Relaxed structures: Mo2GaC

The crystal structure of Mo2GaC was changed from P63/mmc to P-6m2 or C2/m. The composition was held, and the atoms and the lattice relaxed within each structure's symmetry.

Mo2GaC (P-6m2), relaxed in PBEsol (VASP):
{"group": "P-6m2", "cell": {"a": 2.895, "c": 7.067}, "sites": [["C", "1f", "2/3", "1/3", 0.5], ["Ga", "1c", "1/3", "2/3", 0], ["Mo", "2g", 0, 0, 0.307]]}

Mo2GaC (C2/m), relaxed in PBEsol (VASP):
{"group": "C2/m", "cell": {"a": 13.477, "b": 2.984, "c": 5.255, "beta": 97.3}, "sites": [["C", "4i", 0.247, 0.5, 0.235], ["Ga", "4i", 0.0003, 0.5, 0.7519], ["Mo", "4i", 0.1527, 0, 0.0453], ["Mo", "4i", 0.1698, 0.5, 0.5606]]}
